Relaxed structures: CoPt5

In CoPt5, every Co atom was replaced by Fe or Pd. Each began in the structure of CoPt5, and the atoms and the lattice relaxed within its symmetry.

PdPt5 (C2/m), relaxed in PBEsol (Quantum ESPRESSO):
{"group": "C2/m", "cell": {"a": 12.027, "b": 2.758, "c": 5.531, "beta": 103.18}, "sites": [["Pd", "2a", 0, 0, 0], ["Pt", "2c", 0, 0, 0.5], ["Pt", "4i", 0.1653, 0.5, 0.3333], ["Pt", "4i", 0.1675, 0.5, 0.8331]]}

PdPt5 (C2/m), held on the lattice of CoPt5, relaxed in PBEsol (Quantum ESPRESSO):
{"group": "C2/m", "cell": {"a": 11.927, "b": 2.728, "c": 5.452, "beta": 103.33}, "sites": [["Pd", "2a", 0, 0, 0], ["Pt", "2c", 0, 0, 0.5], ["Pt", "4i", 0.1654, 0.5, 0.333], ["Pt", "4i", 0.1672, 0.5, 0.8333]]}
